Relaxed structures: MnPdTe2

Films of MnPdTe2 with (10-10) faces were cut to different thicknesses. Each has the bulk's composition, and bare surfaces. The in-plane lattice was held at the bulk's, and all atoms relaxed.

MnPdTe2 (P-3m1), spin-polarized, relaxed in PBEsol (Quantum ESPRESSO):
{"group": "P-3m1", "cell": {"a": 4.155, "c": 5.68}, "sites": [["Mn", "1b", 0, 0, 0.5], ["Pd", "1a", 0, 0, 0], ["Te", "2d", "1/3", "2/3", 0.2556]]}

The (10-10) surface of MnPdTe2 (P-3m1), 3.6 Å film, spin-polarized, relaxed in PBEsol (Quantum ESPRESSO):
4
Lattice="4.1545 0 0 0 5.6804 0 0 0 15.3829" pbc="T T F"
Te 0 1.339 6.559
Pd 2.077 0 7.691
Mn 2.077 2.84 7.691
Te 0 4.341 8.824

The (10-10) surface of MnPdTe2 (P-3m1), 7.1 Å film, spin-polarized, relaxed in PBEsol (Quantum ESPRESSO):
8
Lattice="4.1545 0 0 0 5.6804 0 0 0 18.9572" pbc="T T F"
Te 0 1.371 6.533
Mn 2.077 2.724 7.7
Pd 2.077 0.003 7.859
Te 0 4.189 8.756
Te 2.077 1.492 10.201
Pd 0 5.677 11.098
Mn 0 2.957 11.257
Te 2.077 4.309 12.425

The (10-10) surface of MnPdTe2 (P-3m1), 10.7 Å film, spin-polarized, relaxed in PBEsol (Quantum ESPRESSO):
12
Lattice="4.1545 0 0 0 5.6804 0 0 0 22.5316" pbc="T T F"
Te 0 1.306 6.507
Mn 2.077 2.706 7.678
Pd 2.077 5.618 7.802
Te 0 4.19 8.819
Te 2.077 1.473 10.136
Pd 0 0 11.266
Mn 0 2.84 11.266
Te 2.077 4.208 12.395
Te 0 1.49 13.713
Pd 2.077 0.062 14.73
Mn 2.077 2.975 14.853
Te 0 4.375 16.025

The (10-10) surface of MnPdTe2 (P-3m1), 14.3 Å film, spin-polarized, relaxed in PBEsol (Quantum ESPRESSO):
16
Lattice="4.1545 0 0 0 5.6804 0 0 0 26.1059" pbc="T T F"
Te 0 1.305 6.501
Mn 2.077 2.702 7.668
Pd 2.077 5.62 7.811
Te 0 4.197 8.828
Te 2.077 1.492 10.137
Pd 0 5.67 11.193
Mn 0 2.86 11.285
Te 2.077 4.24 12.452
Te 0 1.441 13.654
Mn 2.077 2.821 14.821
Pd 2.077 0.011 14.913
Te 0 4.188 15.969
Te 2.077 1.484 17.278
Pd 0 0.06 18.295
Mn 0 2.978 18.438
Te 2.077 4.376 19.605
